Relaxed structures: ZnO2

In ZnO2, a fraction x of the Zn atoms was replaced by Cd. Every composition used one cell of 12 atoms with 4 of these sites, and the atoms and the lattice relaxed.

ZnO2 (Pa-3), relaxed in PBEsol (VASP):
{"group": "Pa-3", "cell": {"a": 4.877}, "sites": [["O", "8c", 0.0879, 0.5879, 0.9121], ["Zn", "4a", 0, 0, 0]]}

ZnO2 (Pa-3), relaxed in WC (SIESTA):
{"group": "Pa-3", "cell": {"a": 4.874}, "sites": [["O", "8c", 0.0885, 0.5885, 0.9115], ["Zn", "4a", 0, 0, 0]]}

Zn3CdO8 (R-3), relaxed in PBEsol (VASP):
{"group": "R-3", "cell": {"a": 7.028, "c": 8.677}, "sites": [["Cd", "3a", 0, 0, 0], ["O", "6c", 0, 0, 0.4138], ["O", "18f", 0.0448, 0.4271, 0.5206], ["Zn", "9e", 0, 0.5, 0]]}

Zn3CdO8 (R-3), relaxed in HSE06 (VASP):
{"group": "R-3", "cell": {"a": 7.066, "c": 8.692}, "sites": [["Cd", "3a", 0, 0, 0], ["O", "6c", 0, 0, 0.4153], ["O", "18f", 0.0441, 0.4291, 0.5207], ["Zn", "9e", 0, 0.5, 0]]}

ZnCdO4 (P21/c), relaxed in PBEsol (VASP):
{"group": "P2_1/c", "cell": {"a": 5.083, "b": 5.092, "c": 5.095, "beta": 91.03}, "sites": [["Cd", "2a", 0, 0, 0], ["O", "4e", 0.1035, 0.5711, 0.077], ["O", "4e", 0.4361, 0.0951, 0.0914], ["Zn", "2d", 0.5, 0, 0.5]]}

ZnCdO4 (P21/c), relaxed in HSE06 (VASP):
{"group": "P2_1/c", "cell": {"a": 5.104, "b": 5.115, "c": 5.119, "beta": 90.55}, "sites": [["Cd", "2a", 0, 0, 0], ["O", "4e", 0.0998, 0.5709, 0.0752], ["O", "4e", 0.4361, 0.0924, 0.0898], ["Zn", "2d", 0.5, 0, 0.5]]}

ZnCdO4 (P21/c), relaxed in WC (SIESTA):
{"group": "P2_1/c", "cell": {"a": 5.088, "b": 5.082, "c": 5.094, "beta": 91.26}, "sites": [["Cd", "2a", 0, 0, 0], ["O", "4e", 0.1044, 0.0714, 0.578], ["O", "4e", 0.4356, 0.5959, 0.5918], ["Zn", "2d", 0.5, 0, 0.5]]}

ZnCd3O8 (R-3), relaxed in PBEsol (VASP):
{"group": "R-3", "cell": {"a": 7.398, "c": 8.899}, "sites": [["Cd", "9e", 0, 0.5, 0], ["O", "6c", 0, 0, 0.417], ["O", "18f", 0.0618, 0.268, 0.8689], ["Zn", "3a", 0, 0, 0]]}

ZnCd3O8 (R-3), relaxed in HSE06 (VASP):
{"group": "R-3", "cell": {"a": 7.41, "c": 8.986}, "sites": [["Cd", "9e", 0, 0.5, 0], ["O", "6c", 0, 0, 0.4189], ["O", "18f", 0.063, 0.2697, 0.8671], ["Zn", "3a", 0, 0, 0]]}

CdO2 (Pa-3), relaxed in PBEsol (VASP):
{"group": "Pa-3", "cell": {"a": 5.315}, "sites": [["Cd", "4a", 0, 0, 0], ["O", "8c", 0.0808, 0.5808, 0.9192]]}

CdO2 (Pa-3), relaxed in HSE06 (VASP):
{"group": "Pa-3", "cell": {"a": 5.334}, "sites": [["Cd", "4a", 0, 0, 0], ["O", "8c", 0.0794, 0.5794, 0.9206]]}

CdO2 (Pa-3), relaxed in WC (SIESTA):
{"group": "Pa-3", "cell": {"a": 5.314}, "sites": [["Cd", "4a", 0, 0, 0], ["O", "8c", 0.0814, 0.5814, 0.9186]]}
